YW2VO8 (P2/c)

The starting structure is Materials Project mp-1042176.

Method
VASP relaxed the atoms and the lattice in PBE+U, with PBE PAW potentials (O, V_pv, Y_sv, W_sv), a 520 eV cutoff, Gaussian smearing of 0.05 eV, U = 3.25 eV on V d, U = 6.2 eV on W d and 5×4×3 k-points along the computed cell's own vectors. r2SCAN was run once at that geometry, with no U, from the same starting spins. The spins are collinear and spin–orbit coupling is left out, so no moment has an orbital part. An atom's moment is the part within a sphere round it, so the atoms' moments needn't add up to the cell's. In a test, such moments on V to Ni lay typically 0.2 to 0.4 μB from measured ordered moments. In a test, a search of spin orders like the one below ended with antiparallel spins for three in four known antiferromagnets, and with parallel ones for seven in eight ferromagnets.

Computing times, on virtual CPUs of a shared server
Method | k-points | Work | Runs | Total CPU time
PBE+U (VASP) | 5×4×3 | 1 cell of 24 atoms, relaxed | 5 | 4 h
r2SCAN (VASP) | 5×4×3 | 1 cell of 24 atoms, fixed geometry | 1 | 72 min
A total includes any relaxation, mostly from another method's geometry, and further runs for band edges, spin states, other properties or references, whose cells and meshes can differ.

The PBE+U formation energy is against the pure elements, each relaxed by the same method but with no U on V or W. It includes the fitted corrections of Wang et al. (2021) that the Materials Project uses: −0.687 eV for each O, −1.700 eV for each V and −4.438 eV for each W. In a test on known compounds, such values lay typically 0.05 eV per atom from measured enthalpies, and over 0.18 in one case of ten. It doesn't show whether the crystal is stable against other compounds.

Results
Net spin moment of the 24-atom cell: PBE+U gives 8.00 μB, r2SCAN gives 8.00 μB
Formation energy: PBE+U gives −2.619 eV/atom
Volume: PBE+U gives 12.45 Å³ per atom

In PBE+U the state given has parallel spins, and a gap at the computed k-points. Its spins started with sizes of 3 μB on V and 0.6 μB on W. The crystal was first relaxed from a start with parallel spins, and two other patterns of signs were then tried at that geometry. The first state is the one given. The nearest other had antiparallel spins that cancel, and lay 206 meV per atom of V or W above it. An order that wasn't tried may lie lower. The relaxation kept the symmetry of the atoms and their starting spins. Any distortions of under 0.02 Å were then averaged out.

Structure
The crystal is monoclinic (P2/c). Its 24-atom cell in POSCAR format:
YW2VO8
1.0
5.3178 0 -0.0055
0 5.7842 0
-4.8378 0 9.72
O V Y W
16 2 2 4
Direct
0.2865 0.6417 0.3593
0.7135 0.6417 0.1407
0.7135 0.3583 0.6407
0.2865 0.3583 0.8593
0.8231 0.1055 0.8865
0.1769 0.1055 0.6135
0.1769 0.8945 0.1135
0.8231 0.8945 0.3865
0.7522 0.3839 0.3756
0.2478 0.3839 0.1244
0.2478 0.6161 0.6244
0.7522 0.6161 0.8756
0.3231 0.1141 0.4019
0.6769 0.8859 0.5981
0.6769 0.1141 0.0981
0.3231 0.8859 0.9019
0.5 0.3367 0.75
0.5 0.6633 0.25
0 0.3375 0.25
0 0.6625 0.75
0.7558 0.8429 0.0033
0.2442 0.8429 0.4967
0.2442 0.1571 0.9967
0.7558 0.1571 0.5033

Spin moments in μB, in the same order of atoms:
PBE+U: −0.01 −0.01 −0.01 −0.01 0.00 0.00 0.00 0.00 −0.03 −0.03 −0.03 −0.03 0.00 0.00 0.00 0.00 1.97 1.97 0.02 0.02 0.91 0.91 0.91 0.91
r2SCAN: −0.03 −0.03 −0.03 −0.03 0.01 0.01 0.01 0.01 −0.03 −0.03 −0.03 −0.03 0.00 0.00 0.00 0.00 2.14 2.14 0.03 0.03 0.77 0.77 0.77 0.77